Relaxed structures: BiFeO3

Hydrostatic pressure was applied to BiFeO3. The atoms and the lattice relaxed at each pressure.

BiFeO3 (R3c), at 2.5 GPa, spin-polarized, relaxed in PBEsol:
{"group": "R3c", "cell": {"a": 5.52, "c": 13.472}, "sites": [["Bi", "6a", 0, 0, 0.0063], ["Fe", "6a", 0, 0, 0.277], ["O", "18b", 0.0177, 0.4359, 0.0466]]}

BiFeO3 (R3c), at 2.5 GPa, spin-polarized, relaxed in r2SCAN:
{"group": "R3c", "cell": {"a": 5.55, "c": 13.701}, "sites": [["Bi", "6a", 0, 0, 0.0025], ["Fe", "6a", 0, 0, 0.2782], ["O", "18b", 0.018, 0.4402, 0.0475]]}

BiFeO3 (R3c), at 5 GPa, spin-polarized, relaxed in PBEsol:
{"group": "R3c", "cell": {"a": 5.498, "c": 13.315}, "sites": [["Bi", "6a", 0, 0, 0.0083], ["Fe", "6a", 0, 0, 0.2767], ["O", "18b", 0.0181, 0.4358, 0.046]]}

BiFeO3 (R3c), at 5 GPa, spin-polarized, relaxed in r2SCAN:
{"group": "R3c", "cell": {"a": 5.526, "c": 13.558}, "sites": [["Bi", "6a", 0, 0, 0.4954], ["Fe", "6a", 0, 0, 0.222], ["O", "18b", 0.1055, 0.3515, 0.2865]]}

BiFeO3 (R3c), at 7.5 GPa, spin-polarized, relaxed in PBEsol:
{"group": "R3c", "cell": {"a": 5.479, "c": 13.17}, "sites": [["Bi", "6a", 0, 0, 0.0102], ["Fe", "6a", 0, 0, 0.2763], ["O", "18b", 0.0185, 0.4357, 0.0455]]}

BiFeO3 (R3c), at 7.5 GPa, spin-polarized, relaxed in r2SCAN:
{"group": "R3c", "cell": {"a": 5.505, "c": 13.429}, "sites": [["Bi", "6a", 0, 0, 0.0063], ["Fe", "6a", 0, 0, 0.2779], ["O", "18b", 0.0183, 0.4379, 0.0463]]}

BiFeO3 (R3c), at 10 GPa, spin-polarized, relaxed in PBEsol:
{"group": "R3c", "cell": {"a": 5.461, "c": 13.035}, "sites": [["Bi", "6a", 0, 0, 0.012], ["Fe", "6a", 0, 0, 0.2759], ["O", "18b", 0.0188, 0.4357, 0.0451]]}

BiFeO3 (R3c), at 10 GPa, spin-polarized, relaxed in r2SCAN:
{"group": "R3c", "cell": {"a": 5.486, "c": 13.312}, "sites": [["Bi", "6a", 0, 0, 0.0079], ["Fe", "6a", 0, 0, 0.2777], ["O", "18b", 0.0184, 0.4372, 0.0458]]}
